Relaxed structures: V2WO8

Biaxial strain was applied to V2WO8 in the (001) plane. Positive strain is tensile. Indices refer to the conventional cell of the ordered crystal (Cmm2). The atoms and the rest of the lattice relaxed, so that the only stress is the imposed one.

V2WO8 (Cmm2), relaxed in r2SCAN (VASP) (doubtful: two programs disagree under PBEsol):
{"group": "Cmm2", "cell": {"a": 3.693, "b": 19.27, "c": 3.972}, "sites": [["O", "2a", 0, 0, 0.9284], ["O", "2b", 0, 0.5, 0.4463], ["O", "4e", 0, 0.209, 0.9594], ["O", "4e", 0, 0.3119, 0.4407], ["O", "4e", 0, 0.4017, 0.9465], ["V", "4e", 0, 0.3115, 0.0372], ["W", "2b", 0, 0.5, 0.0048]]}

V2WO8 (Cmm2), relaxed in PBEsol (VASP) (doubtful: two programs disagree under PBEsol):
{"group": "Cmm2", "cell": {"a": 3.698, "b": 19.259, "c": 3.934}, "sites": [["O", "2a", 0, 0, 0.0715], ["O", "2b", 0, 0.5, 0.552], ["O", "4e", 0, 0.2089, 0.041], ["O", "4e", 0, 0.3115, 0.5565], ["O", "4e", 0, 0.4015, 0.0519], ["V", "4e", 0, 0.311, 0.9645], ["W", "2b", 0, 0.5, 0.0019]]}

V2WO8 (Cmm2), -1% biaxial strain in the (001) plane, relaxed in r2SCAN (VASP):
{"group": "Cmm2", "cell": {"a": 3.656, "b": 19.078, "c": 4.032}, "sites": [["O", "2a", 0, 0, 0.0807], ["O", "2b", 0, 0.5, 0.5583], ["O", "4e", 0, 0.2087, 0.0384], ["O", "4e", 0, 0.3124, 0.5599], ["O", "4e", 0, 0.4015, 0.0567], ["V", "4e", 0, 0.3115, 0.9565], ["W", "2b", 0, 0.5, 0.9908]]}

V2WO8 (Cmm2), -1% biaxial strain in the (001) plane, relaxed in PBEsol (VASP):
{"group": "Cmm2", "cell": {"a": 3.662, "b": 19.067, "c": 3.981}, "sites": [["O", "2a", 0, 0, 0.9203], ["O", "2b", 0, 0.5, 0.4456], ["O", "4e", 0, 0.2085, 0.9598], ["O", "4e", 0, 0.3117, 0.443], ["O", "4e", 0, 0.4013, 0.9455], ["V", "4e", 0, 0.311, 0.0405], ["W", "2b", 0, 0.5, 0.0037]]}

V2WO8 (Cmm2), -0.5% biaxial strain in the (001) plane, relaxed in r2SCAN (VASP):
{"group": "Cmm2", "cell": {"a": 3.674, "b": 19.174, "c": 4.001}, "sites": [["O", "2a", 0, 0, 0.9234], ["O", "2b", 0, 0.5, 0.4438], ["O", "4e", 0, 0.2089, 0.9606], ["O", "4e", 0, 0.3121, 0.4406], ["O", "4e", 0, 0.4016, 0.9449], ["V", "4e", 0, 0.3114, 0.0405], ["W", "2b", 0, 0.5, 0.0067]]}

V2WO8 (Cmm2), -0.5% biaxial strain in the (001) plane, relaxed in PBEsol (VASP):
{"group": "Cmm2", "cell": {"a": 3.68, "b": 19.164, "c": 3.956}, "sites": [["O", "2a", 0, 0, 0.9245], ["O", "2b", 0, 0.5, 0.4469], ["O", "4e", 0, 0.2087, 0.9594], ["O", "4e", 0, 0.3116, 0.4433], ["O", "4e", 0, 0.4014, 0.9469], ["V", "4e", 0, 0.311, 0.0379], ["W", "2b", 0, 0.5, 0.0008]]}

V2WO8 (Cmm2), +0.5% biaxial strain in the (001) plane, relaxed in r2SCAN (VASP):
{"group": "Cmm2", "cell": {"a": 3.711, "b": 19.367, "c": 3.95}, "sites": [["O", "2a", 0, 0, 0.932], ["O", "2b", 0, 0.5, 0.4475], ["O", "4e", 0, 0.2092, 0.959], ["O", "4e", 0, 0.3118, 0.4409], ["O", "4e", 0, 0.4018, 0.9477], ["V", "4e", 0, 0.3115, 0.0349], ["W", "2b", 0, 0.5, 0.0024]]}

V2WO8 (Cmm2), +0.5% biaxial strain in the (001) plane, relaxed in PBEsol (VASP):
{"group": "Cmm2", "cell": {"a": 3.717, "b": 19.356, "c": 3.913}, "sites": [["O", "2a", 0, 0, 0.9328], ["O", "2b", 0, 0.5, 0.4493], ["O", "4e", 0, 0.2091, 0.9585], ["O", "4e", 0, 0.3115, 0.4436], ["O", "4e", 0, 0.4016, 0.9494], ["V", "4e", 0, 0.3111, 0.0331], ["W", "2b", 0, 0.5, 0.9955]]}

V2WO8 (Cmm2), +1% biaxial strain in the (001) plane, relaxed in r2SCAN (VASP) (doubtful: two programs disagree under PBEsol):
{"group": "Cmm2", "cell": {"a": 3.73, "b": 19.463, "c": 3.931}, "sites": [["O", "2a", 0, 0, 0.0644], ["O", "2b", 0, 0.5, 0.5514], ["O", "4e", 0, 0.2094, 0.0414], ["O", "4e", 0, 0.3117, 0.5589], ["O", "4e", 0, 0.4019, 0.0512], ["V", "4e", 0, 0.3115, 0.9672], ["W", "2b", 0, 0.5, 0.9999]]}

V2WO8 (Cmm2), +1% biaxial strain in the (001) plane, relaxed in PBEsol (VASP) (doubtful: two programs disagree under PBEsol):
{"group": "Cmm2", "cell": {"a": 3.736, "b": 19.453, "c": 3.896}, "sites": [["O", "2a", 0, 0, 0.0634], ["O", "2b", 0, 0.5, 0.5496], ["O", "4e", 0, 0.2094, 0.0417], ["O", "4e", 0, 0.3115, 0.5563], ["O", "4e", 0, 0.4017, 0.0495], ["V", "4e", 0, 0.3112, 0.969], ["W", "2b", 0, 0.5, 0.007]]}

V2WO8 (Cmm2), +1% biaxial strain in the (001) plane, other dimensions held, relaxed in r2SCAN (VASP):
{"group": "Cmm2", "cell": {"a": 3.73, "b": 19.463, "c": 3.972}, "sites": [["O", "2a", 0, 0, 0.0639], ["O", "2b", 0, 0.5, 0.5534], ["O", "4e", 0, 0.2095, 0.0408], ["O", "4e", 0, 0.3119, 0.5621], ["O", "4e", 0, 0.4019, 0.0513], ["V", "4e", 0, 0.3116, 0.9656], ["W", "2b", 0, 0.5, 0.9959]]}

V2WO8 (Cmm2), +1% biaxial strain in the (001) plane, other dimensions held, relaxed in PBEsol (VASP):
{"group": "Cmm2", "cell": {"a": 3.736, "b": 19.453, "c": 3.933}, "sites": [["O", "2a", 0, 0, 0.0633], ["O", "2b", 0, 0.5, 0.5514], ["O", "4e", 0, 0.2095, 0.0412], ["O", "4e", 0, 0.3117, 0.5592], ["O", "4e", 0, 0.4018, 0.0499], ["V", "4e", 0, 0.3112, 0.9674], ["W", "2b", 0, 0.5, 0.0029]]}
